Relaxed structures: Ca2Ir3ZnGa4

One point defect at a time was put into Ca2Ir3ZnGa4: Ir-on-Ca antisite; Ga-on-Ir antisite (4-fold site); C interstitial. The perfect cell has 30 atoms. Its lattice was held, and the atoms relaxed.

Ca2Ir3ZnGa4 (P-4m2), relaxed in PBEsol:
{"group": "P-4m2", "cell": {"a": 4.049, "c": 10.902}, "sites": [["Ca", "2g", 0, 0.5, 0.7429], ["Ga", "1c", 0.5, 0.5, 0.5], ["Ga", "1d", 0, 0, 0.5], ["Ga", "2g", 0, 0.5, 0.1374], ["Ir", "1a", 0, 0, 0], ["Ir", "2g", 0, 0.5, 0.3641], ["Zn", "1b", 0.5, 0.5, 0]]}

A neutral Ir-on-Ca antisite in Ca2Ir3ZnGa4 (P-4m2), 30-atom cell, relaxed in PBEsol:
30
Lattice="4.0494 4.0494 0 -4.0494 8.0988 0 0 0 10.9021" pbc="T T T"
Zn 2.066 2.083 0.045
Ir 0.059 4.166 0.002
Zn 1.983 6.016 0.045
Ir -0.059 12.031 0.002
Zn -2.025 6.074 0.089
Ir 0 8.099 0.106
Ga -1.888 3.92 1.554
Ga 2.025 4.049 1.621
Ga -2.161 8.228 1.554
Ir 0 2.025 1.838
Ca -0.003 6.109 2.852
Ca 0.003 10.088 2.852
Ir -1.929 3.981 3.989
Ir 2.025 4.049 4.032
Ir -2.12 8.167 3.989
Ga -2.025 6.074 5.378
Ga 0 8.099 5.356
Ga 1.954 2.052 5.494
Ga 0.039 4.005 5.51
Ga 4.01 4.094 5.51
Ga 2.095 6.047 5.494
Ir 0.001 6.11 6.897
Ir -0.001 10.088 6.897
Ir 0 2.025 7.071
Ca -1.979 4.064 8.084
Ca -2.07 8.084 8.084
Ca 2.025 4.049 8.191
Ga 0.003 6.151 9.381
Ga -0.003 10.047 9.381
Ga 0 2.025 9.53

A neutral Ir-on-Ca antisite in Ca2Ir3ZnGa4 (P-4m2), 30-atom cell, relaxed in r2SCAN:
30
Lattice="4.0962 4.0962 0 -4.0962 8.1924 0 0 0 10.8236" pbc="T T T"
Ir 0.047 4.249 0.008
Zn 1.947 6.107 0.047
Zn -1.947 10.278 0.047
Ir -0.047 12.136 0.008
Zn -2.048 6.144 0.082
Ir 0 8.192 0.084
Ga -1.924 3.979 1.546
Ga -2.172 8.31 1.546
Ga 2.048 4.096 1.586
Ir 0 2.048 1.692
Ca 0.006 6.164 2.842
Ca -0.006 10.221 2.842
Ir -1.984 4.05 3.989
Ir 2.048 4.096 4.012
Ir -2.112 8.239 3.989
Ga -2.048 6.144 5.366
Ga 0 8.192 5.361
Ga -0.036 0.077 5.455
Ga 1.958 2.077 5.45
Ga 0.036 4.019 5.455
Ga 2.139 6.115 5.45
Ir 0.016 6.145 6.824
Ir -0.016 10.24 6.824
Ir 0 2.048 7.043
Ca -2.009 4.105 8.029
Ca -2.087 8.183 8.029
Ca 2.048 4.096 8.145
Ga -0.009 6.231 9.303
Ga 0.009 10.154 9.303
Ga 0 2.048 9.527

A neutral Ga-on-Ir antisite (4-fold site) in Ca2Ir3ZnGa4 (P-4m2), 30-atom cell, relaxed in PBEsol:
{"group": "C222", "cell": {"a": 5.727, "b": 17.18, "c": 10.902}, "sites": [["Ca", "4k", 0.25, 0.25, 0.7388], ["Ca", "8l", 0.2483, 0.0827, 0.2561], ["Ga", "2a", 0, 0, 0], ["Ga", "2c", 0, 0.5, 0.5], ["Ga", "2d", 0, 0, 0.5], ["Ga", "4h", 0, 0.1659, 0.5], ["Ga", "4h", 0, 0.3343, 0.5], ["Ga", "4k", 0.25, 0.25, 0.1413], ["Ga", "8l", 0.2408, 0.4125, 0.8612], ["Ir", "4g", 0, 0.3317, 0], ["Ir", "4k", 0.25, 0.25, 0.3665], ["Ir", "8l", 0.25, 0.083, 0.6353], ["Zn", "2b", 0, 0.5, 0], ["Zn", "4g", 0, 0.1725, 0]]}

A neutral Ga-on-Ir antisite (4-fold site) in Ca2Ir3ZnGa4 (P-4m2), 30-atom cell, relaxed in r2SCAN:
{"group": "C222", "cell": {"a": 5.793, "b": 17.379, "c": 10.824}, "sites": [["Ca", "4k", 0.25, 0.25, 0.7396], ["Ca", "8l", 0.2484, 0.0826, 0.2558], ["Ga", "2a", 0, 0, 0], ["Ga", "2c", 0, 0.5, 0.5], ["Ga", "2d", 0, 0, 0.5], ["Ga", "4h", 0, 0.1659, 0.5], ["Ga", "4h", 0, 0.3341, 0.5], ["Ga", "4k", 0.25, 0.25, 0.1403], ["Ga", "8l", 0.2409, 0.4126, 0.862], ["Ir", "4g", 0, 0.3317, 0], ["Ir", "4k", 0.25, 0.25, 0.3678], ["Ir", "8l", 0.2499, 0.4168, 0.6339], ["Zn", "2b", 0, 0.5, 0], ["Zn", "4g", 0, 0.1725, 0]]}

A neutral C interstitial in Ca2Ir3ZnGa4 (P-4m2), 30-atom cell, relaxed in PBEsol:
31
Lattice="4.0494 4.0494 0 -4.0494 8.0988 0 0 0 10.9021" pbc="T T T"
Ir -0.055 8.086 0.015
Ga -2.014 4.059 1.414
Ga -2.146 8.09 1.405
Ga 1.937 4.029 1.466
Ca 0.159 6.137 2.617
Ca -0.25 10.079 2.583
Ca -0.096 1.994 2.795
C -2.076 6.132 3.683
Ir 1.936 3.969 3.935
Ir -2.025 4.286 3.905
Ir -2.126 7.968 3.917
Ga 1.973 6.13 5.251
Ga 1.906 1.945 5.437
Ga 3.927 3.977 5.442
Ga -0.039 8.128 5.392
Ga -0.034 4.092 5.468
Ga -2.051 6.1 5.855
Ir -0.156 2.003 6.868
Ir 0.125 6.134 6.947
Ir -0.162 10.086 6.985
Ca 1.932 4.009 8.051
Ca -2.039 4.097 8.153
Ca -2.126 8.084 8.155
Ga -0.096 2.008 9.318
Ga -0.014 6.095 9.396
Ga -0.094 10.105 9.436
Zn 1.881 2.038 10.849
Ir -0.034 4.031 10.823
Zn -2.066 6.072 10.843
Ir 3.939 4.066 10.856
Zn 2.009 6.046 10.879
